Relaxed structures: AlBN2

Biaxial strain was applied to AlBN2 in the (0001) plane. Positive strain is tensile. Indices refer to the conventional cell of the ordered crystal (R3m). On the cubic axes of the simpler crystal in which B and Al aren't told apart, (0001) is of the type {111}. The atoms and the rest of the lattice relaxed, so that the only stress is the imposed one.

AlBN2 (R3m), relaxed in SOGGA11 (VASP):
{"group": "R3m", "cell": {"a": 2.826, "c": 13.953}, "sites": [["Al", "3a", 0, 0, 0.0005], ["B", "3a", 0, 0, 0.4958], ["N", "3a", 0, 0, 0.3874], ["N", "3a", 0, 0, 0.8662]]}

AlBN2 (R3m), +1% biaxial strain in the (0001) plane, relaxed in PBEsol (VASP):
{"group": "R3m", "cell": {"a": 2.875, "c": 13.973}, "sites": [["Al", "3a", 0, 0, 0.9989], ["B", "3a", 0, 0, 0.5045], ["N", "3a", 0, 0, 0.1335], ["N", "3a", 0, 0, 0.6131]]}

AlBN2 (R3m), +1% biaxial strain in the (0001) plane, relaxed in SOGGA11 (VASP):
{"group": "R3m", "cell": {"a": 2.854, "c": 13.911}, "sites": [["Al", "3a", 0, 0, 0.0009], ["B", "3a", 0, 0, 0.4958], ["N", "3a", 0, 0, 0.3871], ["N", "3a", 0, 0, 0.8662]]}

AlBN2 (R3m), +2% biaxial strain in the (0001) plane, relaxed in PBEsol (VASP):
{"group": "R3m", "cell": {"a": 2.904, "c": 13.931}, "sites": [["Al", "3a", 0, 0, 0.0015], ["B", "3a", 0, 0, 0.4954], ["N", "3a", 0, 0, 0.3865], ["N", "3a", 0, 0, 0.8666]]}

AlBN2 (R3m), +2% biaxial strain in the (0001) plane, relaxed in SOGGA11 (VASP):
{"group": "R3m", "cell": {"a": 2.882, "c": 13.868}, "sites": [["Al", "3a", 0, 0, 0.9987], ["B", "3a", 0, 0, 0.5043], ["N", "3a", 0, 0, 0.1338], ["N", "3a", 0, 0, 0.6132]]}

AlBN2 (R3m), +3% biaxial strain in the (0001) plane, relaxed in PBEsol (VASP):
{"group": "R3m", "cell": {"a": 2.932, "c": 13.89}, "sites": [["Al", "3a", 0, 0, 0.9981], ["B", "3a", 0, 0, 0.5047], ["N", "3a", 0, 0, 0.1334], ["N", "3a", 0, 0, 0.6138]]}

AlBN2 (R3m), +3% biaxial strain in the (0001) plane, relaxed in SOGGA11 (VASP):
{"group": "R3m", "cell": {"a": 2.911, "c": 13.826}, "sites": [["Al", "3a", 0, 0, 0.0017], ["B", "3a", 0, 0, 0.4956], ["N", "3a", 0, 0, 0.3864], ["N", "3a", 0, 0, 0.8662]]}

AlBN2 (R3m), +3% biaxial strain in the (0001) plane, relaxed in r2SCAN (VASP):
{"group": "R3m", "cell": {"a": 2.938, "c": 13.851}, "sites": [["Al", "3a", 0, 0, 0.0023], ["B", "3a", 0, 0, 0.495], ["N", "3a", 0, 0, 0.3856], ["N", "3a", 0, 0, 0.8672]]}

AlBN2 (R3m), +3% biaxial strain in the (0001) plane, other dimensions held, relaxed in PBEsol (VASP):
{"group": "R3m", "cell": {"a": 2.932, "c": 14.014}, "sites": [["Al", "3a", 0, 0, 0.9982], ["B", "3a", 0, 0, 0.5049], ["N", "3a", 0, 0, 0.1333], ["N", "3a", 0, 0, 0.6136]]}

AlBN2 (R3m), +3% biaxial strain in the (0001) plane, other dimensions held, relaxed in SOGGA11 (VASP):
{"group": "R3m", "cell": {"a": 2.911, "c": 13.953}, "sites": [["Al", "3a", 0, 0, 0.0016], ["B", "3a", 0, 0, 0.4954], ["N", "3a", 0, 0, 0.3867], ["N", "3a", 0, 0, 0.8663]]}

AlBN2 (R3m), +3% biaxial strain in the (0001) plane, other dimensions held, relaxed in r2SCAN (VASP):
{"group": "R3m", "cell": {"a": 2.938, "c": 13.968}, "sites": [["Al", "3a", 0, 0, 0.0021], ["B", "3a", 0, 0, 0.4948], ["N", "3a", 0, 0, 0.3858], ["N", "3a", 0, 0, 0.8672]]}
